Relaxed structures: HgZnSe2

Biaxial strain was applied to HgZnSe2 in the (0001) plane. Positive strain is tensile. Indices refer to the conventional cell of the ordered crystal (P3m1). The atoms and the rest of the lattice relaxed, so that the only stress is the imposed one.

HgZnSe2 (P3m1), -0.5% biaxial strain in the (0001) plane, relaxed in r2SCAN (VASP):
{"group": "P3m1", "cell": {"a": 4.148, "c": 27.804}, "sites": [["Hg", "1b", "1/3", "2/3", 0.245], ["Hg", "1b", "1/3", "2/3", 0.4948], ["Hg", "1b", "1/3", "2/3", 0.7447], ["Hg", "1c", "2/3", "1/3", 0.8797], ["Se", "1a", 0, 0, 0.0344], ["Se", "1a", 0, 0, 0.535], ["Se", "1b", "1/3", "2/3", 0.1501], ["Se", "1b", "1/3", "2/3", 0.4], ["Se", "1b", "1/3", "2/3", 0.6497], ["Se", "1b", "1/3", "2/3", 0.9196], ["Se", "1c", "2/3", "1/3", 0.2854], ["Se", "1c", "2/3", "1/3", 0.7851], ["Zn", "1a", 0, 0, 0.1228], ["Zn", "1a", 0, 0, 0.623], ["Zn", "1b", "1/3", "2/3", 0.0072], ["Zn", "1c", "2/3", "1/3", 0.3735]]}

HgZnSe2 (P3m1), -0.5% biaxial strain in the (0001) plane, relaxed in PBEsol (VASP):
{"group": "P3m1", "cell": {"a": 4.127, "c": 27.598}, "sites": [["Hg", "1b", "1/3", "2/3", 0.2451], ["Hg", "1b", "1/3", "2/3", 0.4949], ["Hg", "1b", "1/3", "2/3", 0.745], ["Hg", "1c", "2/3", "1/3", 0.8798], ["Se", "1a", 0, 0, 0.0342], ["Se", "1a", 0, 0, 0.5348], ["Se", "1b", "1/3", "2/3", 0.15], ["Se", "1b", "1/3", "2/3", 0.3999], ["Se", "1b", "1/3", "2/3", 0.6499], ["Se", "1b", "1/3", "2/3", 0.9193], ["Se", "1c", "2/3", "1/3", 0.2849], ["Se", "1c", "2/3", "1/3", 0.7851], ["Zn", "1a", 0, 0, 0.123], ["Zn", "1a", 0, 0, 0.6232], ["Zn", "1b", "1/3", "2/3", 0.0075], ["Zn", "1c", "2/3", "1/3", 0.3734]]}

HgZnSe2 (P3m1), +0.5% biaxial strain in the (0001) plane, relaxed in r2SCAN (VASP):
{"group": "P3m1", "cell": {"a": 4.19, "c": 27.6}, "sites": [["Hg", "1b", "1/3", "2/3", 0.2456], ["Hg", "1b", "1/3", "2/3", 0.4957], ["Hg", "1b", "1/3", "2/3", 0.7456], ["Hg", "1c", "2/3", "1/3", 0.8802], ["Se", "1a", 0, 0, 0.0336], ["Se", "1a", 0, 0, 0.5348], ["Se", "1b", "1/3", "2/3", 0.1495], ["Se", "1b", "1/3", "2/3", 0.3998], ["Se", "1b", "1/3", "2/3", 0.6496], ["Se", "1b", "1/3", "2/3", 0.9188], ["Se", "1c", "2/3", "1/3", 0.2849], ["Se", "1c", "2/3", "1/3", 0.7847], ["Zn", "1a", 0, 0, 0.1226], ["Zn", "1a", 0, 0, 0.6236], ["Zn", "1b", "1/3", "2/3", 0.0071], ["Zn", "1c", "2/3", "1/3", 0.3739]]}

HgZnSe2 (P3m1), +0.5% biaxial strain in the (0001) plane, relaxed in PBEsol (VASP):
{"group": "P3m1", "cell": {"a": 4.168, "c": 27.386}, "sites": [["Hg", "1b", "1/3", "2/3", 0.2458], ["Hg", "1b", "1/3", "2/3", 0.4956], ["Hg", "1b", "1/3", "2/3", 0.7457], ["Hg", "1c", "2/3", "1/3", 0.8804], ["Se", "1a", 0, 0, 0.0336], ["Se", "1a", 0, 0, 0.5343], ["Se", "1b", "1/3", "2/3", 0.1497], ["Se", "1b", "1/3", "2/3", 0.3996], ["Se", "1b", "1/3", "2/3", 0.6496], ["Se", "1b", "1/3", "2/3", 0.9187], ["Se", "1c", "2/3", "1/3", 0.2844], ["Se", "1c", "2/3", "1/3", 0.7846], ["Zn", "1a", 0, 0, 0.1233], ["Zn", "1a", 0, 0, 0.6236], ["Zn", "1b", "1/3", "2/3", 0.0076], ["Zn", "1c", "2/3", "1/3", 0.3737]]}

HgZnSe2 (P3m1), +1% biaxial strain in the (0001) plane, relaxed in r2SCAN (VASP):
{"group": "P3m1", "cell": {"a": 4.211, "c": 27.498}, "sites": [["Hg", "1b", "1/3", "2/3", 0.2458], ["Hg", "1b", "1/3", "2/3", 0.4961], ["Hg", "1b", "1/3", "2/3", 0.746], ["Hg", "1c", "2/3", "1/3", 0.8806], ["Se", "1a", 0, 0, 0.0332], ["Se", "1a", 0, 0, 0.5347], ["Se", "1b", "1/3", "2/3", 0.1493], ["Se", "1b", "1/3", "2/3", 0.3997], ["Se", "1b", "1/3", "2/3", 0.6495], ["Se", "1b", "1/3", "2/3", 0.9185], ["Se", "1c", "2/3", "1/3", 0.2846], ["Se", "1c", "2/3", "1/3", 0.7845], ["Zn", "1a", 0, 0, 0.1226], ["Zn", "1a", 0, 0, 0.6239], ["Zn", "1b", "1/3", "2/3", 0.0071], ["Zn", "1c", "2/3", "1/3", 0.3739]]}

HgZnSe2 (P3m1), +1% biaxial strain in the (0001) plane, relaxed in PBEsol (VASP):
{"group": "P3m1", "cell": {"a": 4.189, "c": 27.282}, "sites": [["Hg", "1b", "1/3", "2/3", 0.2461], ["Hg", "1b", "1/3", "2/3", 0.4959], ["Hg", "1b", "1/3", "2/3", 0.746], ["Hg", "1c", "2/3", "1/3", 0.8807], ["Se", "1a", 0, 0, 0.0333], ["Se", "1a", 0, 0, 0.5341], ["Se", "1b", "1/3", "2/3", 0.1495], ["Se", "1b", "1/3", "2/3", 0.3994], ["Se", "1b", "1/3", "2/3", 0.6495], ["Se", "1b", "1/3", "2/3", 0.9183], ["Se", "1c", "2/3", "1/3", 0.2841], ["Se", "1c", "2/3", "1/3", 0.7844], ["Zn", "1a", 0, 0, 0.1234], ["Zn", "1a", 0, 0, 0.6237], ["Zn", "1b", "1/3", "2/3", 0.0077], ["Zn", "1c", "2/3", "1/3", 0.3738]]}

HgZnSe2 (P3m1), +1% biaxial strain in the (0001) plane, other dimensions held, relaxed in r2SCAN (VASP):
{"group": "P3m1", "cell": {"a": 4.211, "c": 27.703}, "sites": [["Hg", "1b", "1/3", "2/3", 0.2457], ["Hg", "1b", "1/3", "2/3", 0.4958], ["Hg", "1b", "1/3", "2/3", 0.7457], ["Hg", "1c", "2/3", "1/3", 0.8803], ["Se", "1a", 0, 0, 0.0336], ["Se", "1a", 0, 0, 0.5347], ["Se", "1b", "1/3", "2/3", 0.1496], ["Se", "1b", "1/3", "2/3", 0.3998], ["Se", "1b", "1/3", "2/3", 0.6496], ["Se", "1b", "1/3", "2/3", 0.9187], ["Se", "1c", "2/3", "1/3", 0.2848], ["Se", "1c", "2/3", "1/3", 0.7846], ["Zn", "1a", 0, 0, 0.1226], ["Zn", "1a", 0, 0, 0.6235], ["Zn", "1b", "1/3", "2/3", 0.007], ["Zn", "1c", "2/3", "1/3", 0.3738]]}

HgZnSe2 (P3m1), +1% biaxial strain in the (0001) plane, other dimensions held, relaxed in PBEsol (VASP):
{"group": "P3m1", "cell": {"a": 4.189, "c": 27.492}, "sites": [["Hg", "1b", "1/3", "2/3", 0.2459], ["Hg", "1b", "1/3", "2/3", 0.4957], ["Hg", "1b", "1/3", "2/3", 0.7458], ["Hg", "1c", "2/3", "1/3", 0.8805], ["Se", "1a", 0, 0, 0.0336], ["Se", "1a", 0, 0, 0.5342], ["Se", "1b", "1/3", "2/3", 0.1498], ["Se", "1b", "1/3", "2/3", 0.3996], ["Se", "1b", "1/3", "2/3", 0.6497], ["Se", "1b", "1/3", "2/3", 0.9185], ["Se", "1c", "2/3", "1/3", 0.2843], ["Se", "1c", "2/3", "1/3", 0.7846], ["Zn", "1a", 0, 0, 0.1232], ["Zn", "1a", 0, 0, 0.6235], ["Zn", "1b", "1/3", "2/3", 0.0075], ["Zn", "1c", "2/3", "1/3", 0.3736]]}
